Monoclinic PbCdSSe from first principles

PbCdSSe was modelled from PbSnSSe (C2/m; itself made from PbS by substitution) by replacing Sn by Cd.

We optimised the atoms and lattice with plane-wave r2SCAN in our DFT code, keeping the symmetry. We then ran the hybrid HSE06 (our DFT code) on the result. For comparison we relaxed it with PBEsol (our DFT code).

Computing times, on virtual CPUs of a shared AMD EPYC server
Method | k-points | One run
r2SCAN (our DFT code) | 6×6×4 | 53 s on 1 CPU
r2SCAN (VASP) | 6×6×4 | not given
PBEsol (our DFT code) | 6×6×4 | 35 s on 1 CPU
HSE06 (our DFT code) | 4×4×2 | 88 s on 1 CPU
N12-SX (VASP) | 4×4×2 | not given
One run is the wall time to compute the 8-atom cell from scratch, at fixed geometry with those k-points, plus any analysis of its bands, orbitals and charges, which differs between methods.

Spin-orbit coupling is left out of the properties listed below, though the crystal holds Pb. The formation energy's elemental references include the S8 molecule.

data_PbCdSSe
_symmetry_space_group_name_H-M 'C2/m'
_symmetry_Int_Tables_number 12
_cell_length_a 13.663
_cell_length_b 4.117
_cell_length_c 7.145
_cell_angle_alpha 90
_cell_angle_beta 100.13
_cell_angle_gamma 90
loop_
_atom_site_label
_atom_site_fract_x
_atom_site_fract_y
_atom_site_fract_z
S1 0.6147 0 0.3761
Se1 0.1106 0 0.8662
Cd1 0 0 0.5
Cd2 0 0.5 0
Pb1 0.2459 0 0.2604

Pb has 3 S at 2.94 and 3 Se at 3.09 Å.

Band gap (eV): r2SCAN gives 1.01, HSE06 gives 1.29, PBEsol gives 0.55
Formation energy (eV/atom): r2SCAN gives −0.677, PBEsol gives −0.522
Volume per atom (Å³): r2SCAN gives 24.73, PBEsol gives 23.88
Bulk modulus (GPa): PBEsol gives 64
Harmonic-mean hole mass (m_e): r2SCAN gives 0.52, PBEsol gives 0.47
Shear modulus (GPa): PBEsol gives 25

In r2SCAN the gap is indirect; the valence edge is mainly S p and Se p; the conduction edge is mainly Cd s and Pb p. VdW-DF2 in the program VASP disagrees on the volume per atom, giving 27.95 Å³.

At 0 K, r2SCAN finds no imaginary vibration at the zone centre.